Relaxed structures: CdZnS2

Shear strain was applied to CdZnS2 between [100] and [010]. The strain is the decrease of the right angle between them, in hundredths of a radian. Indices refer to the conventional cell of the ordered crystal (Cm). Only the atoms relaxed in the strained cells.

CdZnS2 (Cm), relaxed in PBEsol (VASP):
{"group": "Cm", "cell": {"a": 14.579, "b": 3.935, "c": 6.882, "beta": 117.48}, "sites": [["Cd", "2a", 0.0046, 0.5, 0.1735], ["Cd", "2a", 0.2445, 0.5, 0.08], ["S", "2a", 0.051, 0.5, 0.8646], ["S", "2a", 0.0723, 0, 0.4255], ["S", "2a", 0.3118, 0, 0.9631], ["S", "2a", 0.3128, 0.5, 0.4912], ["Zn", "2a", 0.2538, 0, 0.5893], ["Zn", "2a", 0.4953, 0.5, 0.6587]]}

CdZnS2 (Cm), +1.8% shear strain between [100] and [010], relaxed in PBEsol (VASP):
8
Lattice="-0.0354 -3.9348 0 -3.1754 -0.0286 6.1053 -4.0963 1.9304 -6.1053" pbc="T T T"
Cd -4.599 -0.036 -5.045
S -4.429 -2.005 -3.507
Zn -2.303 -1.984 -2.508
S -6.116 -0.053 -0.826
S -2.645 -2.006 -0.225
Cd -3.979 -0.027 0.488
S -4.289 -0.05 2.998
Zn -2.161 -0.015 4.022

CdZnS2 (Cm), +3.6% shear strain between [100] and [010], relaxed in PBEsol (VASP):
8
Lattice="-0.0708 -3.9348 0 -3.1754 -0.0572 6.1053 -4.0786 1.8934 -6.1053" pbc="T T T"
Cd -4.599 -0.067 -5.044
S -4.447 -2.039 -3.505
Zn -2.32 -2 -2.508
S -6.118 -0.105 -0.825
S -2.661 -2.048 -0.226
Cd -3.978 -0.059 0.485
S -4.288 -0.1 2.996
Zn -2.162 -0.032 4.023

CdZnS2 (Cm), +5.4% shear strain between [100] and [010], relaxed in PBEsol (VASP):
8
Lattice="-0.1062 -3.9348 0 -3.1754 -0.0857 6.1053 -4.0609 1.8563 -6.1053" pbc="T T T"
Cd -4.6 -0.098 -5.042
S -4.466 -2.073 -3.503
Zn -2.337 -2.017 -2.509
S -6.119 -0.159 -0.823
S -2.676 -2.09 -0.227
Cd -3.978 -0.09 0.483
S -4.287 -0.15 2.994
Zn -2.163 -0.048 4.024
